Monoclinic Mn3Ga2VO8 from first principles

The starting structure is that of V2AlO4 (R-3m), with the V on one of its sites replaced by Mn, and Al replaced by Ga.

VASP relaxed the atoms and the lattice in PBE+U, with PBE PAW potentials (O, V_pv, Mn_pv, Ga_d), a 520 eV cutoff, Gaussian smearing of 0.05 eV, U = 3.25 eV on V d, U = 3.9 eV on Mn d and 5×5×5 k-points along the computed cell's own vectors. r2SCAN was run once at that geometry, with no U, from the same starting spins. The spins are collinear and spin–orbit coupling is left out, so no moment has an orbital part. An atom's moment is the part within a sphere round it, so the atoms' moments needn't add up to the cell's. In a test, such moments on V to Ni lay typically 0.2 to 0.4 μB from measured ordered moments. In a test, a search of spin orders like the one below ended with antiparallel spins for three in four known antiferromagnets, and with parallel ones for seven in eight ferromagnets.

Computing times, on virtual CPUs of a shared Intel Xeon server
Method | k-points | Work | Runs | Total CPU time
PBE+U (VASP) | 5×5×5 | 1 cell of 14 atoms, relaxed | 12 | 1.9 h
r2SCAN (VASP) | 5×5×5 | 1 cell of 14 atoms, fixed geometry | 1 | 33 min
A total includes any relaxation, mostly from another method's geometry, and further runs for band edges, spin states, other properties or references, whose cells and meshes can differ.

The relaxed crystal lies within 0.1 Å of the higher symmetry R-3m. In a test of crystals so near a higher symmetry, about one in twenty had stopped over 1 meV per atom short of its minimum. The PBE+U formation energy is against the pure elements, each relaxed by the same method but with no U on V or Mn. It includes the fitted corrections of Wang et al. (2021) that the Materials Project uses: −0.687 eV for each O, −1.700 eV for each V and −1.668 eV for each Mn. In a test on known compounds, such values lay typically 0.05 eV per atom from measured enthalpies, and over 0.18 in one case of ten. It doesn't show whether the crystal is stable against other compounds.

The crystal is monoclinic, C2/m (No. 12), with a = 10.376 Å, b = 6.014 Å, c = 6.214 Å, β = 124.2°. These and the sites are of the conventional cell, and the computed one has 14 atoms.

Element | Site | Position | Spin moment in PBE+U (μB) | Spin moment in r2SCAN (μB)
O | 8j | 0.4933, 0.2623, 0.2195 | 0.02 | 0.02
O | 4i | 0.2342, 0, 0.2239 | 0.06 | 0.08
O | 4i | 0.2429, 0, 0.7319 | 0.03 | 0.04
V | 2a | 0, 0, 0 | −1.09 | −1.33
Mn | 2c | 0, 0, 1/2 | −4.53 | −4.34
Mn | 4f | 1/4, 1/4, 1/2 | 4.58 | 4.43
Ga | 4i | 0.3638, 0, 0.0938 | 0.01 | 0.00

Net spin moment of the 14-atom cell: PBE+U gives 4.00 μB, r2SCAN gives 3.66 μB
Formation energy: PBE+U gives −2.182 eV/atom
Volume: PBE+U gives 11.45 Å³ per atom

In PBE+U the state given has antiparallel spins that don't cancel, and a gap at the computed k-points. Its spins started with sizes of 3 μB on V and 5 μB on Mn. The crystal was first relaxed from a start with parallel spins, and two other patterns of signs were then tried at that geometry. The lower lay 21 meV per atom of Mn or V below the first state, so it was relaxed in its turn and is the one given. The first had parallel spins, with a net moment of 16.00 μB for this cell. An order that wasn't tried may lie lower. The relaxation kept the symmetry of the atoms and their starting spins. Any distortions of under 0.02 Å were then averaged out. The crystal started in the space group R-3m and ended in C2/m. That change may belong to this one state at 0 K, and need not be seen in a sample.